Relaxed structures: NaLiNb2O4

In NaLiNb2O4, every Nb atom was replaced by V or Ta. Each began in the structure of NaLiNb2O4, and the atoms and the lattice relaxed within its symmetry.

NaLiV2O4 (P-3m1), held on the lattice of NaLiNb2O4, relaxed in PBE (VASP):
{"group": "P-3m1", "cell": {"a": 2.948, "c": 11.093}, "sites": [["Li", "1b", 0, 0, 0.5], ["Na", "1a", 0, 0, 0], ["O", "2d", "1/3", "2/3", 0.1547], ["O", "2d", "1/3", "2/3", 0.3729], ["V", "2d", "1/3", "2/3", 0.7365]]}
